Computed properties of RbAlBr3Cl3 (P1)

RbAlBr3Cl3 was derived from RbGaBr6 (P1) by replacing Ga by Al, then replacing 50% of the Br by Cl in an ordered pattern.

How was it computed?
We optimised the atoms and lattice with plane-wave r2SCAN in our DFT code. We then ran the hybrid HSE06 (our DFT code) on the result.

Computing times, on virtual CPUs of a shared AMD EPYC server
Method | k-points | One run
r2SCAN (our DFT code) | 6×4×4 | 2 min on 1 CPU
r2SCAN+D3(BJ)-ATM (our DFT code) | 6×4×4 | 75 s on 1 CPU
HSE06 (our DFT code) | 4×2×2 | 69 s on 1 CPU
DD-r2SCANH (our DFT code) | 4×2×2 | 2.5 min on 1 CPU
One run is the wall time to compute the 8-atom cell from scratch, at fixed geometry with those k-points, plus any analysis of its bands, orbitals and charges, which differs between methods. One run of DD-r2SCANH (our DFT code) leaves out the run for its permittivity.

The formation energy's elemental references include the Br2 molecule.

Where are the atoms?
The crystal is triclinic (P1). Its primitive cell in JSON:
{"lattice_angstrom": [[5.6443, 1.7365, 1.4402], [2.421, 7.7892, 0.6681], [4.3228, 1.2349, 8.3245]], "species": ["Al", "Cl", "Cl", "Cl", "Br", "Br", "Br", "Rb"], "fractional": [[0.0371, 0.1611, 0.4682], [0.4198, 0.1368, 0.4561], [0.3076, 0.524, 0.1019], [0.7079, 0.081, 0.7445], [0.3203, 0.944, 0.2263], [0.7716, 0.5465, 0.8505], [0.7146, 0.4845, 0.4319], [0.0262, 0.0292, 0.9608]]}

What is known of its stability?
At 0 K, r2SCAN finds a vibration that is very soft or unstable. Its r2SCAN energy of mixing from RbAlBr6 and RbAlCl6 in the P1 structure is +5 meV/atom.

What does the calculation predict?
Property | r2SCAN | HSE06
Band gap (eV) | 2.39 | 3.31
Formation energy (eV/atom) | −1.433 | n/a
Volume per atom (Å³) | 35.89 | n/a

In r2SCAN the gap is nearly direct; the valence edge is mainly Br p; the conduction edge is mainly Br p and Cl p. The hybrid DD-r2SCANH in our DFT code disagrees on the band gap, giving 5.14 eV. The machine-learned potential MACE-MPA-0 disagrees on the volume per atom, giving 39.84 Å³. VdW-DF3-opt1 in the program Quantum ESPRESSO has no result, as its relaxation didn't settle in 14 steps.